Relaxed structures: Si6GeSn5

One point defect at a time was put into Si6GeSn5: Si vacancy (site 4 of 6); Si-on-Sn antisite (site 4 of 5). The perfect cell has 36 atoms. Its lattice was held, and the atoms relaxed.

Si6GeSn5 (Cm), relaxed in r2SCAN+rVV10 (our DFT code):
{"group": "Cm", "cell": {"a": 11.611, "b": 4.122, "c": 13.87, "beta": 94.08}, "sites": [["Ge", "2a", 0.026, 0, 0.9132], ["Si", "2a", 0.0766, 0.5, 0.1441], ["Si", "2a", 0.2401, 0, 0.9387], ["Si", "2a", 0.2465, 0.5, 0.4546], ["Si", "2a", 0.2468, 0, 0.5485], ["Si", "2a", 0.4202, 0, 0.8597], ["Si", "2a", 0.491, 0.5, 0.0841], ["Sn", "2a", 0.0417, 0, 0.5978], ["Sn", "2a", 0.0711, 0.5, 0.329], ["Sn", "2a", 0.267, 0.5, 0.0531], ["Sn", "2a", 0.4224, 0, 0.6741], ["Sn", "2a", 0.4506, 0.5, 0.4031]]}

Si6GeSn5 (Cm), relaxed in rev-vdW-DF2 (CP2K):
{"group": "Cm", "cell": {"a": 11.8, "b": 4.177, "c": 14.085, "beta": 94.35}, "sites": [["Ge", "2a", 0.0264, 0, 0.9131], ["Si", "2a", 0.0768, 0.5, 0.1432], ["Si", "2a", 0.2412, 0, 0.9387], ["Si", "2a", 0.2455, 0.5, 0.4548], ["Si", "2a", 0.2469, 0, 0.5481], ["Si", "2a", 0.419, 0, 0.8606], ["Si", "2a", 0.4924, 0.5, 0.084], ["Sn", "2a", 0.0423, 0, 0.5981], ["Sn", "2a", 0.0699, 0.5, 0.3283], ["Sn", "2a", 0.268, 0.5, 0.0533], ["Sn", "2a", 0.4223, 0, 0.6749], ["Sn", "2a", 0.4493, 0.5, 0.4029]]}

A neutral Si vacancy (site 4 of 6) in Si6GeSn5 (Cm), 36-atom cell, relaxed in r2SCAN (our DFT code):
35
Lattice="5.8137 -6.2126 -0.2056 -5.8137 -6.2126 0.2056 0.4901 0 -13.917" pbc="T T T"
Si 3.692 -6.213 -13.004
Ge 6.114 -6.213 -12.854
Si -2.254 -8.306 -12.834
Si -2.254 -4.119 -12.834
Ge 0.211 -8.323 -12.545
Ge 0.211 -4.103 -12.545
Si 1.421 -10.364 -11.882
Si 1.421 -2.061 -11.882
Sn 1.588 -6.213 -11.296
Sn 1.109 -10.16 -9.302
Sn 1.109 -2.265 -9.302
Sn 5.49 -6.213 -8.555
Sn -0.295 -7.741 -8.427
Sn -0.295 -4.684 -8.427
Si 3.023 -6.213 -7.909
Si -2.659 -8.282 -7.474
Si -2.659 -4.143 -7.474
Si 3.081 -8.245 -6.462
Si 3.081 -4.18 -6.462
Si -2.795 -6.213 -6.137
Sn 0.632 -8.221 -5.743
Sn 0.632 -4.204 -5.743
Sn -5.217 -6.213 -5.419
Sn -0.778 -10.297 -4.514
Sn -0.778 -2.128 -4.514
Sn -0.787 -6.213 -4.438
Si -0.735 -10.329 -1.902
Si -0.735 -2.096 -1.902
Si -0.742 -6.213 -1.849
Si 0.242 -8.263 -1.036
Si 0.242 -4.162 -1.036
Si -5.549 -6.213 -0.932
Sn 2.842 -8.256 -0.686
Sn 2.842 -4.169 -0.686
Sn -2.978 -6.213 -0.481

A neutral Si vacancy (site 4 of 6) in Si6GeSn5 (Cm), 36-atom cell, relaxed in PBEsol (our DFT code):
35
Lattice="5.7909 -6.1872 -0.2068 -5.7909 -6.1872 0.2068 0.4927 0 -13.8713" pbc="T T T"
Si 3.66 -6.187 -12.905
Si -2.238 -8.269 -12.772
Ge 6.084 -6.187 -12.8
Si -2.238 -4.105 -12.772
Ge 0.215 -8.274 -12.475
Ge 0.215 -4.101 -12.475
Si 1.424 -10.322 -11.836
Si 1.424 -2.052 -11.836
Sn 1.57 -6.187 -11.165
Sn 1.122 -10.153 -9.257
Sn 1.122 -2.222 -9.257
Sn -0.268 -7.701 -8.486
Sn 5.407 -6.187 -8.523
Sn -0.268 -4.673 -8.486
Si 2.899 -6.187 -7.944
Si -2.609 -8.245 -7.454
Si -2.609 -4.129 -7.454
Si 3.088 -8.198 -6.471
Si 3.088 -4.176 -6.471
Si -2.746 -6.187 -6.125
Sn 0.622 -8.206 -5.789
Sn 0.622 -4.168 -5.789
Sn -5.182 -6.187 -5.419
Sn -0.784 -10.256 -4.49
Sn -0.784 -2.118 -4.49
Sn -0.752 -6.187 -4.428
Si -0.733 -10.286 -1.879
Si -0.733 -2.089 -1.879
Si -0.735 -6.187 -1.839
Si 0.239 -8.229 -1.012
Si 0.239 -4.145 -1.012
Si -5.533 -6.187 -0.917
Sn 2.832 -8.213 -0.661
Sn 2.832 -4.161 -0.661
Sn -2.966 -6.187 -0.474

A neutral Si vacancy (site 4 of 6) in Si6GeSn5 (Cm), 36-atom cell, relaxed in r2SCAN+rVV10 (our DFT code):
35
Lattice="5.8017 -6.1832 -0.2068 -5.8017 -6.1832 0.2068 0.4939 0 -13.8613" pbc="T T T"
Si 3.7 -6.183 -12.926
Si -2.227 -8.264 -12.763
Ge 6.117 -6.183 -12.802
Si -2.227 -4.103 -12.763
Ge 0.232 -8.276 -12.48
Ge 0.232 -4.091 -12.48
Si 1.437 -10.317 -11.828
Si 1.437 -2.05 -11.828
Sn 1.611 -6.183 -11.204
Sn 1.099 -10.117 -9.263
Sn 1.099 -2.25 -9.263
Sn 5.46 -6.183 -8.523
Sn -0.31 -7.704 -8.421
Sn -0.31 -4.663 -8.421
Si 2.983 -6.183 -7.925
Si -2.66 -8.241 -7.447
Si -2.66 -4.125 -7.447
Si 3.066 -8.198 -6.455
Si 3.066 -4.169 -6.455
Si -2.793 -6.183 -6.107
Sn 0.62 -8.186 -5.738
Sn 0.62 -4.181 -5.738
Sn -5.211 -6.183 -5.394
Sn -0.794 -10.247 -4.499
Sn -0.794 -2.119 -4.499
Sn -0.786 -6.183 -4.421
Si -0.727 -10.278 -1.893
Si -0.727 -2.088 -1.893
Si -0.73 -6.183 -1.842
Si 0.255 -8.222 -1.027
Si 0.255 -4.144 -1.027
Si -5.527 -6.183 -0.931
Sn 2.848 -8.216 -0.676
Sn 2.848 -4.15 -0.676
Sn -2.961 -6.183 -0.478

A neutral Si vacancy (site 4 of 6) in Si6GeSn5 (Cm), 36-atom cell, relaxed in rev-vdW-DF2 (CP2K):
35
Lattice="5.8957 -6.2655 -0.2237 -5.8957 -6.2655 0.2237 0.5349 0 -14.0749" pbc="T T T"
Si 3.793 -6.266 -13.118
Si -2.237 -8.378 -12.952
Ge 6.249 -6.266 -13.02
Si -2.237 -4.154 -12.952
Ge 0.271 -8.374 -12.668
Ge 0.271 -4.157 -12.668
Si 1.507 -10.454 -12.028
Si 1.507 -2.077 -12.028
Sn 1.71 -6.266 -11.309
Sn 1.155 -10.282 -9.422
Sn 1.155 -2.249 -9.422
Sn 5.529 -6.266 -8.68
Sn -0.323 -7.827 -8.604
Sn -0.323 -4.704 -8.604
Si 3.02 -6.266 -8.024
Si -2.682 -8.353 -7.542
Si -2.682 -4.178 -7.542
Si 3.134 -8.313 -6.551
Si 3.134 -4.218 -6.551
Si -2.821 -6.266 -6.201
Sn 0.639 -8.29 -5.86
Sn 0.639 -4.241 -5.86
Sn -5.276 -6.266 -5.466
Sn -0.79 -10.377 -4.55
Sn -0.79 -2.154 -4.55
Sn -0.79 -6.266 -4.479
Si -0.73 -10.415 -1.904
Si -0.736 -6.266 -1.855
Si -0.73 -2.116 -1.904
Si 0.254 -8.332 -1.041
Si 0.254 -4.199 -1.041
Si -5.617 -6.266 -0.933
Sn 2.891 -8.32 -0.691
Sn 2.891 -4.211 -0.691
Sn -3.008 -6.266 -0.478

A neutral Si-on-Sn antisite (site 4 of 5) in Si6GeSn5 (Cm), 36-atom cell, relaxed in r2SCAN (our DFT code):
36
Lattice="5.8137 -6.2126 -0.2056 -5.8137 -6.2126 0.2056 0.4901 0 -13.917" pbc="T T T"
Si 3.502 -6.213 -13.197
Si -2.313 -8.298 -12.967
Si -2.313 -4.127 -12.967
Ge 5.983 -6.213 -12.907
Ge 0.17 -8.296 -12.727
Ge 0.17 -4.13 -12.727
Si 1.366 -10.351 -11.972
Si 1.362 -6.213 -12.016
Si 1.366 -2.074 -11.972
Sn 1.195 -10.334 -9.375
Sn 1.214 -6.213 -9.422
Sn 1.195 -2.091 -9.375
Sn 5.646 -6.213 -8.415
Sn -0.228 -8.256 -8.264
Sn -0.228 -4.169 -8.264
Si 3.199 -6.213 -7.739
Si -2.651 -8.287 -7.474
Si -2.651 -4.138 -7.474
Si 3.162 -8.249 -6.407
Si 3.162 -4.176 -6.407
Si -2.849 -6.213 -6.154
Sn 0.749 -8.251 -5.6
Sn 0.749 -4.174 -5.6
Si -5.1 -6.213 -5.522
Sn -0.55 -10.472 -4.642
Sn -0.55 -1.953 -4.642
Sn -0.787 -6.213 -4.544
Si -0.775 -10.379 -2.036
Si -0.806 -6.213 -1.966
Si -0.775 -2.046 -2.036
Si 0.173 -8.298 -1.203
Si 0.173 -4.127 -1.203
Si -5.634 -6.213 -0.963
Sn 2.771 -8.282 -0.863
Sn 2.771 -4.144 -0.863
Sn -3.049 -6.213 -0.598

A neutral Si-on-Sn antisite (site 4 of 5) in Si6GeSn5 (Cm), 36-atom cell, relaxed in PBEsol (our DFT code):
36
Lattice="5.7909 -6.1872 -0.2068 -5.7909 -6.1872 0.2068 0.4927 0 -13.8713" pbc="T T T"
Si 3.487 -6.187 -13.161
Si -2.305 -8.267 -12.929
Ge 5.952 -6.187 -12.857
Si -2.305 -4.107 -12.929
Ge 0.162 -8.263 -12.68
Ge 0.162 -4.111 -12.68
Si 1.36 -10.309 -11.956
Si 1.354 -6.187 -12.006
Si 1.36 -2.066 -11.956
Sn 1.203 -10.288 -9.365
Sn 1.222 -6.187 -9.416
Sn 1.203 -2.087 -9.365
Sn 5.631 -6.187 -8.382
Sn -0.215 -8.218 -8.214
Sn -0.215 -4.157 -8.214
Si 3.184 -6.187 -7.718
Si -2.643 -8.252 -7.448
Si -2.643 -4.122 -7.448
Si 3.167 -8.216 -6.392
Si 3.167 -4.159 -6.392
Si -2.826 -6.187 -6.139
Sn 0.764 -8.213 -5.564
Sn 0.764 -4.162 -5.564
Si -5.071 -6.187 -5.5
Sn -0.542 -10.432 -4.615
Sn -0.542 -1.943 -4.615
Sn -0.787 -6.187 -4.515
Si -0.774 -10.338 -2.019
Si -0.774 -2.037 -2.019
Si -0.803 -6.187 -1.943
Si 0.164 -8.266 -1.2
Si 0.164 -4.108 -1.2
Si -5.622 -6.187 -0.953
Sn 2.755 -8.248 -0.867
Sn 2.755 -4.127 -0.867
Sn -3.044 -6.187 -0.597

A neutral Si-on-Sn antisite (site 4 of 5) in Si6GeSn5 (Cm), 36-atom cell, relaxed in r2SCAN+rVV10 (our DFT code):
36
Lattice="5.8017 -6.1832 -0.2068 -5.8017 -6.1832 0.2068 0.4939 0 -13.8613" pbc="T T T"
Si 3.501 -6.183 -13.141
Si -2.301 -8.26 -12.909
Ge 5.973 -6.183 -12.851
Si -2.301 -4.106 -12.909
Ge 0.173 -8.257 -12.671
Ge 0.173 -4.11 -12.671
Si 1.364 -6.183 -11.971
Si 1.369 -10.302 -11.927
Si 1.369 -2.064 -11.927
Sn 1.218 -6.183 -9.389
Sn 1.199 -10.284 -9.343
Sn 1.199 -2.082 -9.343
Sn 5.634 -6.183 -8.39
Sn -0.227 -8.216 -8.232
Sn -0.227 -4.151 -8.232
Si 3.195 -6.183 -7.712
Si -2.644 -8.248 -7.444
Si -2.644 -4.119 -7.444
Si 3.161 -8.21 -6.38
Si 3.161 -4.156 -6.38
Si -2.84 -6.183 -6.128
Sn 0.755 -8.209 -5.573
Sn 0.755 -4.157 -5.573
Si -5.085 -6.183 -5.498
Sn -0.546 -10.422 -4.62
Sn -0.546 -1.944 -4.62
Sn -0.788 -6.183 -4.522
Si -0.776 -10.33 -2.028
Si -0.805 -6.183 -1.956
Si -0.776 -2.037 -2.028
Si 0.171 -8.259 -1.2
Si 0.171 -4.107 -1.2
Si -5.624 -6.183 -0.958
Sn 2.763 -8.243 -0.867
Sn 2.763 -4.124 -0.867
Sn -3.045 -6.183 -0.6

A neutral Si-on-Sn antisite (site 4 of 5) in Si6GeSn5 (Cm), 36-atom cell, relaxed in rev-vdW-DF2 (CP2K):
36
Lattice="5.8957 -6.2655 -0.2237 -5.8957 -6.2655 0.2237 0.5349 0 -14.0749" pbc="T T T"
Si 3.577 -6.266 -13.353
Si -2.318 -8.372 -13.102
Ge 6.097 -6.266 -13.061
Si -2.318 -4.159 -13.102
Ge 0.203 -8.368 -12.867
Ge 0.203 -4.163 -12.867
Si 1.43 -6.266 -12.175
Si 1.437 -10.438 -12.127
Si 1.437 -2.093 -12.127
Sn 1.241 -10.413 -9.5
Sn 1.264 -6.266 -9.549
Sn 1.241 -2.118 -9.5
Sn 5.732 -6.266 -8.547
Sn -0.219 -8.32 -8.345
Sn -0.219 -4.211 -8.345
Si 3.263 -6.266 -7.828
Si -2.677 -8.357 -7.542
Si -2.677 -4.174 -7.542
Si 3.239 -8.318 -6.486
Si 3.239 -4.213 -6.486
Si -2.879 -6.266 -6.215
Sn 0.799 -8.313 -5.644
Si -5.145 -6.266 -5.587
Sn 0.799 -4.218 -5.644
Sn -0.52 -10.564 -4.688
Sn -0.52 -1.967 -4.688
Sn -0.793 -6.266 -4.577
Si -0.782 -10.471 -2.05
Si -0.818 -6.266 -1.97
Si -0.782 -2.06 -2.05
Si 0.162 -8.371 -1.22
Si 0.162 -4.161 -1.22
Si -5.725 -6.266 -0.956
Sn 2.8 -8.351 -0.893
Sn 2.8 -4.18 -0.893
Sn -3.103 -6.266 -0.601
